BeCa2O3 (Imm2)

This crystal was modelled from BeZn2O3 (Imm2) by replacing Zn by Mg, then replacing Mg by Ca.

How was it computed?
r2SCAN: meta-GGA DFT (our DFT code), gave the structure
HSE06: hybrid DFT (our DFT code), at the r2SCAN geometry
PBEsol: plane-wave DFT (our DFT code), relaxed for itself

Computing times, on virtual CPUs of a shared Intel Xeon server
Method | k-points | One run
r2SCAN (our DFT code) | 9×9×9 | 89 s on 1 CPU
PBEsol (our DFT code) | 9×9×9 | 58 s on 1 CPU
mBEEF (VASP) | 9×9×9 | not given
r2SCAN+D3(BJ)-ATM (our DFT code) | 9×9×9 | 35 s on 1 CPU
HSE06 (our DFT code) | 5×5×5 | 61 s on 1 CPU
HISS (our DFT code) | 5×5×5 | 66 s on 1 CPU
RPA@r2SCAN (VASP) | n/a | not given
HSE06+BSE (VASP) | 8×8×8 | not given
One run is the wall time to compute the 6-atom cell from scratch, at fixed geometry with those k-points, plus any analysis of its bands, orbitals and charges, which differs between methods. The time of a method with +BSE in its name includes its semilocal bands and screening, but not the run whose gap it borrows. The RPA's time for a cell covers about twenty starts of its program, on the primitive cell and several k-meshes, which count as one run.

The cell's proportions changed by 68% as it relaxed. A machine-learned potential finds that this structure, once disturbed, distorts and gains at least 123 meV per atom.

What does the calculation predict?
Property | r2SCAN | HSE06 | PBEsol
Band gap (eV) | 3.12 | 4.13 | 2.40
Formation energy (eV/atom) | −2.807 | n/a | −2.669
Volume per atom (Å³) | 11.51 | n/a | 11.32
Mean static permittivity | n/a | n/a | 95.1
Bulk modulus (GPa) | n/a | n/a | 103
Harmonic-mean electron mass (m_e) | 0.998 | n/a | 0.960

In r2SCAN the gap is indirect; the valence edge is mainly O p; the conduction edge is mainly Ca d and Be p. In VASP, PBEsol gives a mean static permittivity of 45.9 (while in our DFT code it gives 95.1). Excitons were added by the Bethe-Salpeter equation (HSE06+BSE, in VASP), on r2SCAN bands moved rigidly to the gap of HSE06. In tests, such excitons' binding energies lay 10 to 90% above those of published calculations. The ions are held still. In a polar crystal their screening weakens the real binding, at times severalfold if it is well under 1 eV. The equation's k-mesh and limited bands can put its refractive index 5% off, or 10% near the absorption edge. HSE06's gap is often 1 to 3 eV too narrow in a wide-gap crystal, and about 1 eV in a thin film, which puts the excitons too low by as much, and an index up to 15% too high. In HSE06+BSE, the lowest direct exciton's binding energy is 0.95 eV and the mean refractive index at 589 nm is 1.99. The binding energy counts from the smallest direct gap, and that exciton is dark or weak. The cohesive energies that follow leave out zero-point motion and spin-orbit coupling. Auxiliary-field quantum Monte Carlo (AFQMC, in our DFT code with VASP) gives a cohesive energy of 5.39 ± 0.08 eV/atom at the r2SCAN geometry, while PBEsol gives 5.74, r2SCAN gives 5.55, Hartree-Fock gives 3.63 and the RPA on Hartree-Fock's orbitals gives 5.10.

What is known of its stability?
At 0 K, r2SCAN finds it unstable, with imaginary vibration at the zone centre (down to 178i cm⁻¹), though PBEsol finds no imaginary vibration at the zone centre. The machine-learned potential MACE-MPA-0 relaxes the crystal into a higher symmetry, or very nearly so. The RPA's numerical error is about 5 meV per atom in a crystal with a clear gap and 15 in one without, or at times three times that, so it doesn't resolve smaller differences. In RPA@r2SCAN (VASP), at the r2SCAN geometry, this crystal's formation energy from the elements is −2.832 eV/atom.

Where are the atoms?
The crystal is orthorhombic (Imm2). Its primitive cell in POSCAR format:
BeCa2O3
1.0
-3.5446 0 0
0 0 -3.3133
1.7723 -5.8803 -1.6567
Be O Ca
1 3 2
Direct
0 0.0239 0
0.5 0.9559 0
0.1486 0.9344 0.2972
0.8514 0.2316 0.7028
0.3498 0.6894 0.6996
0.6502 0.389 0.3004